Relaxed structures: Sc2Si2O7

In Sc2Si2O7, one Si atom in 8 was replaced by In or Bi. All runs used one cell of 44 atoms, in which the atoms and the lattice relaxed.

In substituting for Si in Sc2Si2O7 (C2/m), 1 in 8, spin-polarized, relaxed in r2SCAN:
44
Lattice="4.339 4.2341 -4.6133 4.3472 -4.3136 -4.6778 -4.467 -0.0669 -9.2684" pbc="T T T"
Si 2.419 0.114 -16.092
O 3.042 -1.237 -15.489
O 1.842 1.065 -14.902
O 1.414 -2.562 -13.573
O 1.229 2.595 -13.097
O 4.564 -1.548 -12.869
O 4.445 1.165 -12.862
O 0.169 -0.176 -12.508
O 6.896 -0.156 -12.506
O -0.689 -3.269 -12.141
Si 4.17 -0.21 -12.018
O 2.584 -0.292 -11.746
Si 1.1 -0.182 -11.144
Si 7.594 -0.075 -11.049
O -1.565 -0.147 -10.603
O 4.865 -0.17 -10.546
O 0.951 1.172 -10.251
O 0.805 -1.475 -10.2
Sc -0.986 1.653 -9.48
Sc -1.202 -1.82 -9.298
Sc 5.227 1.481 -9.281
Sc 2.088 -2.783 -9.158
Sc 5.357 -1.743 -9.242
Sc 2.119 2.568 -9.157
O 3.453 -1.469 -8.239
O 3.415 1.205 -8.175
O 5.811 -0.102 -8.006
O -0.91 -0.053 -7.916
In -3.161 0.152 -7.552
Si 3.108 -0.162 -7.321
O 1.51 -0.181 -7.016
Si -0.028 -0.083 -6.514
O 3.852 -0.2 -5.866
O 2.797 -2.974 -5.614
O -0.358 -1.436 -5.645
O -2.689 -0.038 -5.621
O -0.249 1.233 -5.572
O 3.012 2.876 -5.509
Sc 4.317 1.468 -4.651
Sc 3.986 -1.761 -4.433
O 2.014 -1.333 -3.615
O 2.319 1.263 -3.634
Si 1.952 -0.002 -2.684
O 0.489 0.193 -2.041

In substituting for Si in Sc2Si2O7 (C2/m), 1 in 8, spin-polarized, relaxed in PBEsol:
44
Lattice="4.3197 4.2199 -4.6161 4.3359 -4.3131 -4.6858 -4.4483 -0.0682 -9.2764" pbc="T T T"
Si 2.4 0.104 -16.102
O 3.02 -1.255 -15.498
O 1.828 1.07 -14.911
O 1.41 -2.571 -13.588
O 1.227 2.566 -13.099
O 4.553 -1.57 -12.891
O 4.44 1.16 -12.888
O 0.16 -0.178 -12.536
O 6.851 -0.168 -12.525
O -0.68 -3.259 -12.148
Si 4.17 -0.222 -12.035
O 2.579 -0.298 -11.759
Si 1.085 -0.185 -11.162
Si 7.555 -0.089 -11.061
O -1.543 -0.155 -10.597
O 4.868 -0.181 -10.554
O 0.945 1.175 -10.258
O 0.801 -1.484 -10.206
Sc -0.992 1.639 -9.487
Sc -1.197 -1.816 -9.309
Sc 5.343 -1.752 -9.253
Sc 5.215 1.472 -9.294
Sc 2.082 -2.779 -9.173
Sc 2.108 2.549 -9.161
O 3.446 -1.484 -8.256
O 3.408 1.205 -8.191
O 5.772 -0.112 -8.018
O -0.907 -0.061 -7.932
In -3.153 0.142 -7.567
Si 3.113 -0.169 -7.331
O 1.51 -0.185 -7.015
Si -0.035 -0.085 -6.517
O 3.86 -0.208 -5.87
O 2.792 -2.962 -5.617
O -0.36 -1.444 -5.642
O -2.663 -0.04 -5.631
O -0.257 1.239 -5.571
O 2.989 2.855 -5.504
Sc 4.3 1.456 -4.653
Sc 3.987 -1.76 -4.438
O 2.019 -1.345 -3.623
O 2.317 1.263 -3.641
Si 1.962 -0.011 -2.68
O 0.487 0.186 -2.047

Bi substituting for Si in Sc2Si2O7 (C2/m), 1 in 8, spin-polarized, relaxed in r2SCAN:
44
Lattice="4.3241 4.2956 -4.67 4.3304 -4.3139 -4.681 -4.3825 -0.0086 -9.2639" pbc="T T T"
Si 2.098 0.151 -15.846
O 3.623 0.77 -15.763
O 1.476 1.49 -15.178
O 2.002 -1.233 -15.006
O 1.36 -2.686 -13.118
O 4.53 -1.389 -12.969
O 4.535 1.314 -12.972
O 1.488 2.352 -12.995
O 0.284 -0.066 -12.61
O 6.877 -0.044 -12.593
Si 4.233 -0.032 -12.083
Bi 0.943 4.18 -12.131
O 2.672 -0.03 -11.7
Si 1.141 -0.011 -11.208
Si 7.645 -0.026 -11.167
O -1.499 -0.062 -10.589
O 4.983 -0.035 -10.627
O 0.926 -1.329 -10.253
O 0.861 1.347 -10.306
Sc -1.083 -1.866 -9.561
Sc 5.393 -1.658 -9.329
Sc -1.088 1.645 -9.344
Sc 5.392 1.598 -9.342
Sc 2.152 -2.688 -9.21
Sc 2.161 2.635 -9.192
O 3.493 -1.377 -8.308
O 3.482 1.292 -8.306
O 5.958 -0.036 -8.103
O -0.929 -0.014 -7.933
Si 3.091 -0.045 -7.456
O 1.5 -0.04 -7.186
Si -0.011 -0.031 -6.559
O 3.794 -0.071 -5.99
O -2.481 -0.022 -5.665
O 3.02 -2.981 -5.609
O -0.203 -1.374 -5.632
O -0.181 1.311 -5.625
O 3.024 2.951 -5.588
Sc 4.272 -1.587 -4.698
Sc 4.228 1.523 -4.694
O 2.314 -1.332 -3.7
O 2.328 1.326 -3.641
Si 2.066 -0.023 -2.749
O 0.544 0.029 -2.223

Bi substituting for Si in Sc2Si2O7 (C2/m), 1 in 8, spin-polarized, relaxed in PBEsol:
44
Lattice="4.2956 4.29 -4.679 4.2967 -4.3072 -4.6938 -4.3719 -0.0153 -9.3048" pbc="T T T"
Si 2.056 0.135 -15.909
O 3.589 0.756 -15.813
O 1.448 1.493 -15.243
O 1.964 -1.254 -15.062
O 1.324 -2.683 -13.192
O 1.454 2.341 -13.073
O 4.487 -1.403 -13.017
O 4.49 1.318 -13.023
O 0.243 -0.072 -12.662
O 6.798 -0.047 -12.624
Si 4.206 -0.035 -12.125
O 2.636 -0.037 -11.748
Si 1.101 -0.015 -11.248
Si 7.573 -0.026 -11.191
O 4.948 -0.036 -10.653
O -1.485 -0.071 -10.626
O 0.902 -1.343 -10.287
O 0.84 1.356 -10.344
Sc -1.098 -1.896 -9.625
Sc 5.349 -1.655 -9.353
Sc -1.096 1.644 -9.388
Sc 5.349 1.593 -9.367
Sc 2.125 -2.68 -9.232
Sc 2.135 2.626 -9.212
O 3.463 -1.383 -8.331
O 3.459 1.3 -8.331
O 5.905 -0.04 -8.132
O -0.959 -0.001 -7.951
Bi -3.323 -0.123 -7.485
Si 3.068 -0.043 -7.475
O 1.471 -0.029 -7.209
Si -0.04 -0.026 -6.562
O 3.781 -0.069 -6.004
O -2.438 -0.024 -5.666
O 2.983 -2.965 -5.624
O -0.21 -1.385 -5.642
O -0.192 1.324 -5.624
O 2.995 2.939 -5.593
Sc 4.232 -1.585 -4.712
Sc 4.197 1.521 -4.705
O 2.299 -1.342 -3.717
O 2.312 1.333 -3.656
Si 2.068 -0.024 -2.758
O 0.54 0.028 -2.227
